Relaxed structures: ScAlO3

In ScAlO3, a fraction x of the Al atoms was replaced by Ga. Every composition used one cell of 10 atoms with 2 of these sites, and the atoms and the lattice relaxed.

ScGaO3 (R3c), relaxed in LDA (CP2K):
{"group": "R3c", "cell": {"a": 5.135, "c": 13.61}, "sites": [["Ga", "6a", 0, 0, 0.3551], ["O", "18b", 0.0454, 0.3565, 0.9179], ["Sc", "6a", 0, 0, 0.1412]]}
